CoNi5Ti (I4mm)

CoNi5Ti was derived from CoCu5Al (I4mm; itself made from Cu by substitution) by replacing Cu by Ni, then replacing Al by Ti.

How was it computed?
VASP relaxed the cell in r2SCAN, with PBE PAW potentials (Ti_sv, Co, Ni), a 450 eV cutoff, Gaussian smearing of 0.1 eV. A copy was also relaxed with PBEsol (VASP) and the machine-learned potential PET-OMat-S.

Computing times, on virtual CPUs of a shared Intel Xeon server
Method | k-points | One run
r2SCAN (VASP) | 15×15×15 | not given
PBEsol (VASP) | 15×15×15 | not given
OFR2 (VASP) | 15×15×15 | not given
PET-OMat-S | n/a | under 1 s on 1 CPU
PBEsol+DMFT (w2dynamics) | 14×14×14 | 29 min on 16 CPUs
One run is the wall time to compute the 7-atom cell from scratch, at fixed geometry with those k-points, plus any analysis of its bands, orbitals and charges, which differs between methods. DMFT's k-points and times are for primitive cells, which can have fewer atoms, and one run covers its bands and all the iterations of its loop.

r2SCAN tends to overstate a metal's moments. The spins were started parallel, and another order may lie lower.

Where are the atoms?
data_CoNi5Ti
_symmetry_space_group_name_H-M 'I4mm'
_symmetry_Int_Tables_number 107
_cell_length_a 2.544
_cell_length_b 2.544
_cell_length_c 24.437
_cell_angle_alpha 90
_cell_angle_beta 90
_cell_angle_gamma 90
loop_
_atom_site_label
_atom_site_fract_x
_atom_site_fract_y
_atom_site_fract_z
Ti1 0 0 0.2863
Co1 0 0 0.1384
Ni1 0 0 0.0005
Ni2 0 0 0.5703
Ni3 0 0 0.7074
Ni4 0 0 0.864
Ni5 0 0 0.4331

What is known of its stability?
At 0 K, PET-OMat-S finds no imaginary vibration at the zone centre.

What does the calculation predict?
Property | Method and value
Formation energy (eV/atom) | r2SCAN gives −0.054, PBEsol gives −0.070, PET-OMat-S gives −0.068
Spin moment per atom (μB) | r2SCAN gives 0.79, PBEsol gives 0.55
Volume per atom (Å³) | r2SCAN gives 11.30, PBEsol gives 11.00, PET-OMat-S gives 11.47
Bulk modulus (GPa) | PET-OMat-S gives 183

It has no band gap in r2SCAN, and the states at the Fermi level are mainly Ni d. Dynamical mean-field theory (PBEsol+DMFT in w2dynamics; U = 7.3 eV and J = 0.88 eV on Co d; U = 8.5 eV and J = 0.93 eV on Ni d; U = 3.7 eV and J = 0.57 eV on Ti d) describes the paramagnet at 600 K. Such results depend on U and J. The paramagnet is a metal whose quasiparticles are damped, so its mass enhancement is rough. It has a mass enhancement of 2.4 and unscreened d moments of up to 1.2 μB.